Crystal record: Cs2RbZn3H9 (R-3m)

Cs2RbZn3H9 was modelled from CsMgH3 (R-3m) by replacing 33.3% of the Cs by Rb in an ordered pattern, then replacing Mg by Zn.

We optimised the atoms and lattice with plane-wave r2SCAN in our DFT code, keeping the symmetry. For comparison we relaxed it with the hybrid HSE06 (our DFT code) and PBEsol (our DFT code).

Computing times, on virtual CPUs of a shared Intel Xeon server
Method | k-points | One run
r2SCAN (our DFT code) | 7×7×7 | 3.2 min on 1 CPU
PBEsol (our DFT code) | 7×7×7 | 96 s on 1 CPU
r2SCAN+rVV10 (our DFT code) | 7×7×7 | 1.8 min on 1 CPU
HSE06 (our DFT code) | 7×7×7 | 1.8 min on 8 CPUs
HSEsol (our DFT code) | 7×7×7 | 99 s on 8 CPUs
One run is the wall time to compute the 15-atom cell from scratch, at fixed geometry with those k-points, plus any analysis of its bands, orbitals and charges, which differs between methods.

A machine-learned potential finds that this structure, once disturbed, distorts and gains at least 135 meV per atom. The density of states is a broadened average over interpolated bands, and can be 20% or more from the value at the Fermi level itself.

Property | r2SCAN | HSE06 | PBEsol
Band gap (eV) | 0.09 | 0.73 | 0.00
Formation energy (eV/atom) | −0.089 | −0.040 | −0.076
Volume per atom (Å³) | 14.34 | 14.60 | 13.77
Bulk modulus (GPa) | n/a | n/a | 34
Density of states within 0.4 eV of E_F (states/eV per atom) | n/a | n/a | 0.07

VdW-DF2 in the program VASP disagrees on the volume per atom, giving 15.64 Å³.

At 0 K, r2SCAN finds it unstable, with imaginary vibration at the zone centre (down to 633i cm⁻¹).

The crystal is trigonal (R-3m). Its primitive cell in extended XYZ format, in Å:
15
Lattice="-5.9965 0 0 2.9983 -5.1932 0 2.9983 1.731 6.9067" pbc="T T T"
H -2.998 0 0
H 1.499 -2.597 0
H -1.499 -2.597 0
H -1.774 -2.438 4.676
H 1.774 -1.024 2.231
H -2.998 -0.318 4.676
H 2.998 -3.144 2.231
H 1.774 -2.438 4.676
H -1.774 -1.024 2.231
Zn 2.998 -1.731 3.453
Zn -2.998 -1.731 0.993
Zn 2.998 -1.731 5.913
Rb 0 0 0
Cs 0 0 4.446
Cs 0 -3.462 2.461